Relaxed structures: RuCrCN

Hydrostatic pressure was applied to RuCrCN. The atoms and the lattice relaxed at each pressure.

RuCrCN (P63mc), unstable to distortion according to a learned potential, relaxed in AM05 (VASP):
{"group": "P6_3mc", "cell": {"a": 2.766, "c": 10.696}, "sites": [["C", "2b", "1/3", "2/3", 0.1214], ["Cr", "2a", 0, 0, 0.493], ["N", "2b", "1/3", "2/3", 0.394], ["Ru", "2a", 0, 0, 0.2417]]}

RuCrCN (P63mc), unstable to distortion according to a learned potential, relaxed in r2SCAN+rVV10 (VASP):
{"group": "P6_3mc", "cell": {"a": 2.793, "c": 10.789}, "sites": [["C", "2b", "1/3", "2/3", 0.1221], ["Cr", "2a", 0, 0, 0.4928], ["N", "2b", "1/3", "2/3", 0.3951], ["Ru", "2a", 0, 0, 0.24]]}

RuCrCN (P63mc), at 2.5 GPa, relaxed in r2SCAN (VASP):
{"group": "P6_3mc", "cell": {"a": 2.792, "c": 10.781}, "sites": [["C", "2b", "1/3", "2/3", 0.1222], ["Cr", "2a", 0, 0, 0.4929], ["N", "2b", "1/3", "2/3", 0.3951], ["Ru", "2a", 0, 0, 0.2398]]}

RuCrCN (P63mc), at 2.5 GPa, relaxed in PBEsol (GPAW):
{"group": "P6_3mc", "cell": {"a": 2.766, "c": 10.696}, "sites": [["C", "2b", "1/3", "2/3", 0.1213], ["Cr", "2a", 0, 0, 0.4931], ["N", "2b", "1/3", "2/3", 0.3938], ["Ru", "2a", 0, 0, 0.2418]]}

RuCrCN (P63mc), at 5 GPa, relaxed in r2SCAN (VASP):
{"group": "P6_3mc", "cell": {"a": 2.784, "c": 10.749}, "sites": [["C", "2b", "1/3", "2/3", 0.1219], ["Cr", "2a", 0, 0, 0.4931], ["N", "2b", "1/3", "2/3", 0.3946], ["Ru", "2a", 0, 0, 0.2403]]}

RuCrCN (P63mc), at 5 GPa, relaxed in PBEsol (GPAW):
{"group": "P6_3mc", "cell": {"a": 2.759, "c": 10.671}, "sites": [["C", "2b", "1/3", "2/3", 0.1211], ["Cr", "2a", 0, 0, 0.4933], ["N", "2b", "1/3", "2/3", 0.3934], ["Ru", "2a", 0, 0, 0.2422]]}

RuCrCN (P63mc), at 7.5 GPa, relaxed in r2SCAN (VASP):
{"group": "P6_3mc", "cell": {"a": 2.776, "c": 10.722}, "sites": [["C", "2b", "1/3", "2/3", 0.1217], ["Cr", "2a", 0, 0, 0.4934], ["N", "2b", "1/3", "2/3", 0.3941], ["Ru", "2a", 0, 0, 0.2408]]}

RuCrCN (P63mc), at 7.5 GPa, relaxed in PBEsol (GPAW):
{"group": "P6_3mc", "cell": {"a": 2.752, "c": 10.647}, "sites": [["C", "2b", "1/3", "2/3", 0.1209], ["Cr", "2a", 0, 0, 0.4936], ["N", "2b", "1/3", "2/3", 0.393], ["Ru", "2a", 0, 0, 0.2425]]}

RuCrCN (P63mc), at 7.5 GPa, relaxed in AM05 (VASP):
{"group": "P6_3mc", "cell": {"a": 2.744, "c": 10.62}, "sites": [["C", "2b", "1/3", "2/3", 0.1207], ["Cr", "2a", 0, 0, 0.4937], ["N", "2b", "1/3", "2/3", 0.3927], ["Ru", "2a", 0, 0, 0.2428]]}

RuCrCN (P63mc), at 7.5 GPa, relaxed in r2SCAN+rVV10 (VASP):
{"group": "P6_3mc", "cell": {"a": 2.77, "c": 10.704}, "sites": [["C", "2b", "1/3", "2/3", 0.1215], ["Cr", "2a", 0, 0, 0.4935], ["N", "2b", "1/3", "2/3", 0.3936], ["Ru", "2a", 0, 0, 0.2413]]}
